Relaxed structures: BaSrSi

In BaSrSi, a fraction x of the Sr atoms was replaced by Mg. Every composition used one cell of 12 atoms with 4 of these sites, and the atoms and the lattice relaxed.

BaSrSi (Pnma), relaxed in r2SCAN (VASP):
{"group": "Pnma", "cell": {"a": 8.596, "b": 5.252, "c": 9.611}, "sites": [["Ba", "4c", 0.0259, 0.25, 0.8245], ["Si", "4c", 0.2329, 0.75, 0.6027], ["Sr", "4c", 0.1448, 0.25, 0.4209]]}

BaSrSi (Pnma), relaxed in PBEsol (VASP):
{"group": "Pnma", "cell": {"a": 8.421, "b": 5.156, "c": 9.531}, "sites": [["Ba", "4c", 0.0264, 0.25, 0.8249], ["Si", "4c", 0.2352, 0.75, 0.6052], ["Sr", "4c", 0.145, 0.25, 0.4217]]}

Ba4Sr3MgSi4 (Pm), relaxed in PBEsol (VASP):
{"group": "Pm", "cell": {"a": 8.334, "b": 5.026, "c": 9.334, "beta": 91.47}, "sites": [["Ba", "1a", 0.4876, 0, 0.6966], ["Ba", "1a", 0.9572, 0, 0.8174], ["Ba", "1b", 0.0216, 0.5, 0.153], ["Ba", "1b", 0.5154, 0.5, 0.3241], ["Mg", "1b", 0.6337, 0.5, 0.9378], ["Si", "1a", 0.2338, 0, 0.3892], ["Si", "1a", 0.7309, 0, 0.0892], ["Si", "1b", 0.2902, 0.5, 0.8942], ["Si", "1b", 0.7653, 0.5, 0.6264], ["Sr", "1a", 0.3604, 0, 0.0743], ["Sr", "1a", 0.8517, 0, 0.4192], ["Sr", "1b", 0.1521, 0.5, 0.5786]]}

Ba2SrMgSi2 (Pmc21), relaxed in PBEsol (VASP):
{"group": "Pmc2_1", "cell": {"a": 4.914, "b": 9.094, "c": 8.209}, "sites": [["Ba", "2a", 0, 0.0562, 0.5231], ["Ba", "2b", 0.5, 0.4088, 0.4886], ["Mg", "2b", 0.5, 0.1824, 0.8597], ["Si", "2a", 0, 0.3402, 0.7693], ["Si", "2b", 0.5, 0.1251, 0.2171], ["Sr", "2a", 0, 0.3262, 0.1423]]}

Ba4SrMg3Si4 (Pm), relaxed in PBEsol (VASP):
{"group": "Pm", "cell": {"a": 8.197, "b": 4.822, "c": 8.708, "beta": 91.32}, "sites": [["Ba", "1a", 0.0044, 0, 0.8123], ["Ba", "1a", 0.5285, 0, 0.6674], ["Ba", "1b", 0.4796, 0.5, 0.3298], ["Ba", "1b", 0.9829, 0.5, 0.1954], ["Mg", "1a", 0.1445, 0, 0.4324], ["Mg", "1a", 0.6422, 0, 0.0714], ["Mg", "1b", 0.861, 0.5, 0.5629], ["Si", "1a", 0.2857, 0, 0.1324], ["Si", "1a", 0.796, 0, 0.3936], ["Si", "1b", 0.1995, 0.5, 0.5896], ["Si", "1b", 0.7249, 0.5, 0.888], ["Sr", "1b", 0.3508, 0.5, 0.9247]]}

BaMgSi (Pnma), relaxed in r2SCAN (VASP):
{"group": "Pnma", "cell": {"a": 8.222, "b": 4.79, "c": 8.461}, "sites": [["Ba", "4c", 0.0122, 0.25, 0.8198], ["Mg", "4c", 0.1418, 0.25, 0.432], ["Si", "4c", 0.2007, 0.75, 0.6073]]}
